Relaxed structures: MgZrIn6

In MgZrIn6, one Mg atom in 4 was replaced by Cu or Ag. All runs used one cell of 32 atoms, in which the atoms and the lattice relaxed.

MgZrIn6 (P4/mmm), relaxed in PBEsol:
{"group": "P4/mmm", "cell": {"a": 6.43, "c": 4.355}, "sites": [["In", "2f", 0, 0.5, 0], ["In", "4k", 0.2501, 0.2501, 0.5], ["Mg", "1a", 0, 0, 0], ["Zr", "1c", 0.5, 0.5, 0]]}

MgZrIn6 (P4/mmm), relaxed in r2SCAN+D3(BJ)-ATM:
{"group": "P4/mmm", "cell": {"a": 6.436, "c": 4.375}, "sites": [["In", "2f", 0, 0.5, 0], ["In", "4k", 0.249, 0.249, 0.5], ["Mg", "1a", 0, 0, 0], ["Zr", "1c", 0.5, 0.5, 0]]}

MgZrIn6 (P4/mmm), relaxed in HSE06:
{"group": "P4/mmm", "cell": {"a": 6.484, "c": 4.395}, "sites": [["In", "2f", 0, 0.5, 0], ["In", "4k", 0.2501, 0.2501, 0.5], ["Mg", "1a", 0, 0, 0], ["Zr", "1c", 0.5, 0.5, 0]]}

Cu substituting for Mg in MgZrIn6 (P4/mmm), 1 in 4, relaxed in r2SCAN:
32
Lattice="-6.3841 -6.5006 0 6.3999 -6.516 0 -0.0079 6.5083 8.8359" pbc="T T T"
In 4.894 -4.998 2.062
In -1.667 -8.165 2.228
In 1.617 -8.173 2.237
In 1.614 -4.95 2.203
In -1.613 -4.945 2.194
In -1.597 -1.675 2.184
In 1.549 -1.683 2.223
In -4.776 -4.952 2.322
Mg -0.041 -6.589 4.4
Zr -3.194 -3.365 4.425
Zr 3.198 -3.373 4.396
In -0.034 -3.334 4.417
In -3.195 -0.073 4.366
Mg -0.049 -0.081 4.421
In -0.042 3.174 4.404
In 3.197 -0.081 4.455
In 1.616 -4.96 6.499
In -4.843 -1.675 6.598
In -1.675 -1.657 6.593
In 1.609 -1.665 6.584
In 4.795 -1.682 6.638
In -1.621 1.563 6.627
In 1.606 1.558 6.619
In -1.498 -4.99 6.759
Cu 0.549 -5.283 8.829
In -0.057 -2.819 8.829
In -3.368 -0.08 8.829
In 3.263 -0.087 8.829
Mg -0.03 0.209 8.829
Zr -3.236 3.186 8.829
Zr 3.137 3.188 8.829
In -0.028 3.37 8.829

Cu substituting for Mg in MgZrIn6 (P4/mmm), 1 in 4, relaxed in PBEsol:
32
Lattice="-6.3698 -6.4485 0 6.3598 -6.4384 0 0.005 6.4434 8.7223" pbc="T T T"
In 4.839 -4.926 2.07
In -1.664 -8.093 2.184
In 1.594 -8.079 2.196
In -4.769 -4.872 2.24
In -1.614 -4.881 2.16
In 1.601 -4.869 2.166
In -1.589 -1.644 2.153
In 1.528 -1.624 2.158
Mg -0.037 -6.503 4.333
Zr 3.174 -3.306 4.338
In -3.187 -0.061 4.332
In -0.028 3.162 4.35
Zr -3.191 -3.311 4.369
In -0.033 -3.282 4.358
Mg -0.032 -0.06 4.375
In 3.178 -0.056 4.375
In 1.595 -4.867 6.468
In -4.837 -1.629 6.549
In -1.659 -1.649 6.523
In 1.599 -1.636 6.511
In -1.608 1.562 6.548
In 1.606 1.574 6.542
In -1.525 -4.931 6.638
In 4.776 -1.639 6.554
Cu 0.397 -5.517 8.715
In -0.033 -2.963 8.715
In -3.308 -0.058 8.715
In 3.262 -0.061 8.715
Mg -0.011 0.111 8.715
Zr -3.199 3.177 8.715
Zr 3.145 3.18 8.715
In -0.019 3.312 8.715

Cu substituting for Mg in MgZrIn6 (P4/mmm), 1 in 4, relaxed in r2SCAN+D3(BJ)-ATM:
32
Lattice="-6.3613 -6.4641 0 6.3684 -6.471 0 -0.0035 6.4675 8.7876" pbc="T T T"
In 4.864 -4.964 2.066
In -1.658 -8.112 2.211
In 1.603 -8.114 2.223
In -1.607 -4.915 2.18
In 1.603 -4.915 2.188
In -1.587 -1.66 2.172
In 1.538 -1.662 2.203
In -4.762 -4.918 2.293
Mg -0.04 -6.543 4.374
Zr -3.182 -3.341 4.402
In -0.032 -3.31 4.393
Zr 3.183 -3.345 4.371
In -3.182 -0.072 4.35
Mg -0.043 -0.075 4.399
In 3.183 -0.076 4.423
In -0.036 3.158 4.38
In 1.603 -4.922 6.48
In 1.6 -1.646 6.549
In -4.827 -1.658 6.569
In 4.778 -1.664 6.6
In -1.661 -1.644 6.561
In -1.611 1.553 6.593
In 1.599 1.552 6.584
In -1.501 -4.961 6.707
Cu 0.48 -5.317 8.78
In -0.046 -2.832 8.78
In -3.351 -0.075 8.78
In 3.257 -0.08 8.78
Mg -0.026 0.188 8.78
Zr -3.216 3.171 8.78
Zr 3.134 3.173 8.78
In -0.023 3.344 8.78

Cu substituting for Mg in MgZrIn6 (P4/mmm), 1 in 4, relaxed in HSE06:
32
Lattice="-6.4163 -6.497 0 6.4176 -6.4981 0 -0.0007 6.4975 8.8124" pbc="T T T"
In 4.864 -4.955 2.127
In -1.664 -8.156 2.208
In 1.622 -8.15 2.212
In -4.811 -4.915 2.25
In -1.623 -4.92 2.184
In 1.617 -4.917 2.189
In -1.597 -1.659 2.182
In 1.559 -1.653 2.191
Mg -0.027 -6.564 4.381
Zr -3.216 -3.337 4.405
In -0.024 -3.31 4.403
Zr 3.201 -3.337 4.392
In -3.215 -0.06 4.382
Mg -0.027 -0.066 4.417
In 3.202 -0.06 4.416
In -0.025 3.188 4.394
In 1.606 -4.915 6.548
In -4.858 -1.652 6.606
In -1.664 -1.659 6.59
In 1.621 -1.652 6.585
In 4.82 -1.66 6.615
In -1.624 1.578 6.613
In 1.616 1.581 6.608
In -1.553 -4.955 6.67
Cu 0.325 -5.573 8.805
In -0.027 -2.977 8.805
In -3.338 -0.056 8.805
In 3.313 -0.058 8.805
Mg -0.006 0.131 8.805
Zr -3.22 3.205 8.805
Zr 3.174 3.201 8.805
In -0.015 3.35 8.805

Ag substituting for Mg in MgZrIn6 (P4/mmm), 1 in 4, relaxed in r2SCAN:
{"group": "I4/mmm", "cell": {"a": 9.137, "c": 17.585}, "sites": [["Ag", "2a", 0, 0, 0], ["In", "8f", 0.25, 0.25, 0.25], ["In", "8h", 0.2467, 0.2467, 0], ["In", "16n", 0, 0.2475, 0.1242], ["In", "16n", 0, 0.2502, 0.3749], ["Mg", "2b", 0, 0, 0.5], ["Mg", "4e", 0, 0, 0.2504], ["Zr", "4c", 0, 0.5, 0], ["Zr", "4d", 0, 0.5, 0.25]]}

Ag substituting for Mg in MgZrIn6 (P4/mmm), 1 in 4, relaxed in PBEsol:
{"group": "I4/mmm", "cell": {"a": 9.077, "c": 17.411}, "sites": [["Ag", "2a", 0, 0, 0], ["In", "8f", 0.25, 0.25, 0.25], ["In", "8h", 0.2464, 0.2464, 0], ["In", "16n", 0, 0.2477, 0.124], ["In", "16n", 0, 0.2509, 0.375], ["Mg", "2b", 0, 0, 0.5], ["Mg", "4e", 0, 0, 0.2507], ["Zr", "4c", 0, 0.5, 0], ["Zr", "4d", 0, 0.5, 0.25]]}

Ag substituting for Mg in MgZrIn6 (P4/mmm), 1 in 4, relaxed in r2SCAN+D3(BJ)-ATM:
{"group": "I4/mmm", "cell": {"a": 9.09, "c": 17.508}, "sites": [["Ag", "2a", 0, 0, 0], ["In", "8f", 0.25, 0.25, 0.25], ["In", "8h", 0.2469, 0.2469, 0], ["In", "16n", 0, 0.2474, 0.1242], ["In", "16n", 0, 0.25, 0.3749], ["Mg", "2b", 0, 0, 0.5], ["Mg", "4e", 0, 0, 0.2502], ["Zr", "4c", 0, 0.5, 0], ["Zr", "4d", 0, 0.5, 0.25]]}

Ag substituting for Mg in MgZrIn6 (P4/mmm), 1 in 4, relaxed in HSE06:
{"group": "I4/mmm", "cell": {"a": 9.154, "c": 17.599}, "sites": [["Ag", "2a", 0, 0, 0], ["In", "8f", 0.25, 0.25, 0.25], ["In", "8h", 0.2469, 0.2469, 0], ["In", "16n", 0, 0.2487, 0.1245], ["In", "16n", 0, 0.2509, 0.375], ["Mg", "2b", 0, 0, 0.5], ["Mg", "4e", 0, 0, 0.2505], ["Zr", "4c", 0, 0.5, 0], ["Zr", "4d", 0, 0.5, 0.25]]}
